Relaxed structures: HfTiSi4

Biaxial strain was applied to HfTiSi4 in the (001) plane. Positive strain is tensile. Indices refer to the conventional cell of the ordered crystal (F222). The atoms and the rest of the lattice relaxed, so that the only stress is the imposed one.

HfTiSi4 (F222), -2.4% biaxial strain in the (001) plane, relaxed in r2SCAN (VASP):
{"group": "F222", "cell": {"a": 4.794, "b": 8.22, "c": 8.78}, "sites": [["Hf", "4d", 0.25, 0.25, 0.75], ["Si", "8f", 0, 0.1572, 0], ["Si", "8i", 0.25, 0.0902, 0.25], ["Ti", "4b", 0, 0, 0.5]]}

HfTiSi4 (F222), -2.4% biaxial strain in the (001) plane, relaxed in PBEsol (VASP):
{"group": "F222", "cell": {"a": 4.771, "b": 8.159, "c": 8.766}, "sites": [["Hf", "4d", 0.25, 0.25, 0.75], ["Si", "8f", 0, 0.1587, 0], ["Si", "8i", 0.25, 0.089, 0.25], ["Ti", "4b", 0, 0, 0.5]]}

HfTiSi4 (F222), -1.2% biaxial strain in the (001) plane, relaxed in r2SCAN (VASP):
{"group": "F222", "cell": {"a": 4.853, "b": 8.321, "c": 8.756}, "sites": [["Hf", "4d", 0.25, 0.25, 0.75], ["Si", "8f", 0, 0.1565, 0], ["Si", "8i", 0.25, 0.0905, 0.25], ["Ti", "4b", 0, 0, 0.5]]}

HfTiSi4 (F222), -1.2% biaxial strain in the (001) plane, relaxed in PBEsol (VASP):
{"group": "F222", "cell": {"a": 4.83, "b": 8.26, "c": 8.74}, "sites": [["Hf", "4d", 0.25, 0.25, 0.75], ["Si", "8f", 0, 0.1583, 0], ["Si", "8i", 0.25, 0.0891, 0.25], ["Ti", "4b", 0, 0, 0.5]]}

HfTiSi4 (F222), +1.2% biaxial strain in the (001) plane, relaxed in r2SCAN (VASP):
{"group": "F222", "cell": {"a": 4.971, "b": 8.523, "c": 8.693}, "sites": [["Hf", "4d", 0.25, 0.25, 0.75], ["Si", "8f", 0, 0.1555, 0], ["Si", "8i", 0.25, 0.0906, 0.25], ["Ti", "4b", 0, 0, 0.5]]}

HfTiSi4 (F222), +1.2% biaxial strain in the (001) plane, relaxed in PBEsol (VASP):
{"group": "F222", "cell": {"a": 4.947, "b": 8.46, "c": 8.677}, "sites": [["Hf", "4d", 0.25, 0.25, 0.75], ["Si", "8f", 0, 0.1577, 0], ["Si", "8i", 0.25, 0.0888, 0.25], ["Ti", "4b", 0, 0, 0.5]]}

HfTiSi4 (F222), +2.4% biaxial strain in the (001) plane, relaxed in r2SCAN (VASP):
{"group": "F222", "cell": {"a": 5.03, "b": 8.624, "c": 8.656}, "sites": [["Hf", "4d", 0.25, 0.25, 0.75], ["Si", "8f", 0, 0.1553, 0], ["Si", "8i", 0.25, 0.0903, 0.25], ["Ti", "4b", 0, 0, 0.5]]}

HfTiSi4 (F222), +2.4% biaxial strain in the (001) plane, relaxed in PBEsol (VASP):
{"group": "F222", "cell": {"a": 5.005, "b": 8.561, "c": 8.64}, "sites": [["Hf", "4d", 0.25, 0.25, 0.75], ["Si", "8f", 0, 0.1577, 0], ["Si", "8i", 0.25, 0.0884, 0.25], ["Ti", "4b", 0, 0, 0.5]]}

HfTiSi4 (F222), +2.4% biaxial strain in the (001) plane, other dimensions held, relaxed in r2SCAN (VASP):
{"group": "F222", "cell": {"a": 5.03, "b": 8.624, "c": 8.728}, "sites": [["Hf", "4d", 0.25, 0.25, 0.75], ["Si", "8f", 0, 0.155, 0], ["Si", "8i", 0.25, 0.0909, 0.25], ["Ti", "4b", 0, 0, 0.5]]}

HfTiSi4 (F222), +2.4% biaxial strain in the (001) plane, other dimensions held, relaxed in PBEsol (VASP):
{"group": "F222", "cell": {"a": 5.005, "b": 8.561, "c": 8.71}, "sites": [["Hf", "4d", 0.25, 0.25, 0.75], ["Si", "8f", 0, 0.1576, 0], ["Si", "8i", 0.25, 0.0888, 0.25], ["Ti", "4b", 0, 0, 0.5]]}
